Crystal record: W6CoPt (P4/mmm)

This crystal was built from W6RuPt (P4/mmm; itself made from Mo3Pt by substitution) by replacing Ru by Co.

Quantum ESPRESSO relaxed the cell in PBEsol, with GBRV 1.5 ultrasoft PBEsol pseudopotentials, cutoffs of 50 Ry for the orbitals and 400 Ry for the density, and Gaussian smearing of 0.1 eV. That geometry also served for r2SCAN (VASP). A copy was also relaxed with the machine-learned potential MACE-MPA-0 and BLYP (VASP).

Computing times, on virtual CPUs of a shared server
Method | k-points | One run
PBEsol (Quantum ESPRESSO) | 10×10×5 | 4.5 min on 16 CPUs
BLYP (VASP) | 10×10×5 | not given
r2SCAN (VASP) | 10×10×5 | not given
MACE-MPA-0 | n/a | under 1 s on 1 CPU
One run is the wall time to compute the 8-atom cell from scratch, at fixed geometry with those k-points, plus any analysis of its bands, orbitals and charges, which differs between methods.

The density of states is a broadened average over interpolated bands, and can be 20% or more from the value at the Fermi level itself. The spins were started parallel, and another order may lie lower.

Property | Method and value
Formation energy (eV/atom) | PBEsol gives 0.122, MACE-MPA-0 gives 0.114
Spin moment per atom (μB) | PBEsol gives 0.01, r2SCAN gives 0.15, BLYP gives 0.09
Volume per atom (Å³) | PBEsol gives 14.86, MACE-MPA-0 gives 15.14
Bulk modulus (GPa) | MACE-MPA-0 gives 262
Density of states at E_F (states/eV per atom) | PBEsol gives 0.93, r2SCAN gives 0.75, BLYP gives 0.98

It has no band gap in PBEsol, and the states at the Fermi level are mainly W d and Co d.

At 0 K, MACE-MPA-0 finds no imaginary vibration in a supercell of 32 atoms. In PBEsol it is unstable against its elements.

The crystal is tetragonal, P4/mmm (No. 123), with a = 3.923 Å, c = 7.722 Å. Its sites are Co 1a (0, 0, 0); W 1c (1/2, 1/2, 0), 4i (0, 1/2, 0.242), 1d (1/2, 1/2, 1/2); Pt 1b (0, 0, 1/2).